Relaxed structures: CeCoGeH

Films of CeCoGeH were cut with (100) or (101) faces. Each has the bulk's composition, and bare surfaces. The in-plane lattice was held at the bulk's, and all atoms relaxed.

The (100) surface of CeCoGeH (P4/nmm), 9.9 Å film, relaxed in r2SCAN:
20
Lattice="3.969 0 0 0 7.442 0 0 0 20.9242" pbc="T T F"
Ge 1.984 6.464 6.342
Ce 1.984 2.083 6.542
H 0 3.397 6.466
Co 0 0.059 6.795
H 1.984 3.716 8.302
Ce 0 5.077 8.276
Co 1.984 0.064 8.561
Ge 0 1.335 8.681
Ce 1.984 2.635 10.462
H 0 3.905 10.462
Ge 1.984 6.082 10.462
Co 0 7.35 10.462
Ge 0 1.335 12.243
Co 1.984 0.064 12.364
H 1.984 3.716 12.622
Ce 0 5.077 12.648
Co 0 0.059 14.13
Ce 1.984 2.083 14.382
H 0 3.397 14.458
Ge 1.984 6.464 14.582

The (100) surface of CeCoGeH (P4/nmm), 9.9 Å film, relaxed in PBEsol:
20
Lattice="3.9621 0 0 0 7.2002 0 0 0 20.9242" pbc="T T F"
Ge 1.981 6.169 6.382
Ce 1.981 2.034 6.537
H 0 3.308 6.51
Co 0 0.031 6.828
H 1.981 3.579 8.312
Ce 0 4.891 8.304
Co 1.981 0.08 8.571
Ge 0 1.369 8.675
Ce 1.981 2.557 10.462
H 0 3.802 10.462
Ge 1.981 5.852 10.462
Co 0 7.139 10.462
Ge 0 1.369 12.25
Co 1.981 0.08 12.353
H 1.981 3.579 12.612
Ce 0 4.891 12.62
Co 0 0.031 14.097
Ce 1.981 2.034 14.388
H 0 3.308 14.414
Ge 1.981 6.169 14.543

The (101) surface of CeCoGeH (P4/nmm), 10.4 Å film, relaxed in r2SCAN:
24
Lattice="8.4335 0 0 0 3.969 0 0 0 22.9014" pbc="T T F"
Ge 6.691 0 6.523
H 3.151 0 7.056
Co 7.354 1.984 7.392
Ce 4.543 1.984 7.643
Ce 0.916 0 8.085
H 2.23 1.984 8.539
Co 6.506 0 8.97
Ge 7.588 1.984 9.654
Ge 4.39 0 9.947
H 1.234 0 10.453
Co 5.463 1.984 10.612
Ce 2.375 1.984 11.034
Ce 7.63 0 11.867
Co 4.542 0 12.289
H 0.337 1.984 12.448
Ge 5.615 1.984 12.955
Ge 2.416 0 13.247
Co 3.499 1.984 13.932
H 7.775 0 14.362
Ce 0.656 1.984 14.817
Ce 5.461 0 15.258
Co 2.651 0 15.509
H 6.853 1.984 15.845
Ge 3.314 1.984 16.378

The (101) surface of CeCoGeH (P4/nmm), 10.4 Å film, relaxed in PBEsol:
24
Lattice="8.2184 0 0 0 3.9621 0 0 0 22.9014" pbc="T T F"
Ge 6.571 0 6.549
H 3.182 0 7.162
Co 7.217 1.981 7.441
Ce 4.514 1.981 7.666
Ce 0.982 0 8.136
H 2.263 1.981 8.568
Co 6.388 0 9.002
Ge 7.481 1.981 9.703
Ge 4.254 0 9.932
H 1.204 0 10.478
Co 5.332 1.981 10.622
Ce 2.311 1.981 11.026
Ce 7.439 0 11.876
Co 4.418 0 12.28
H 0.327 1.981 12.423
Ge 5.495 1.981 12.969
Ge 2.269 0 13.198
Co 3.361 1.981 13.899
H 7.487 0 14.333
Ce 0.549 1.981 14.766
Ce 5.235 0 15.235
Co 2.533 0 15.461
H 6.568 1.981 15.739
Ge 3.179 1.981 16.353
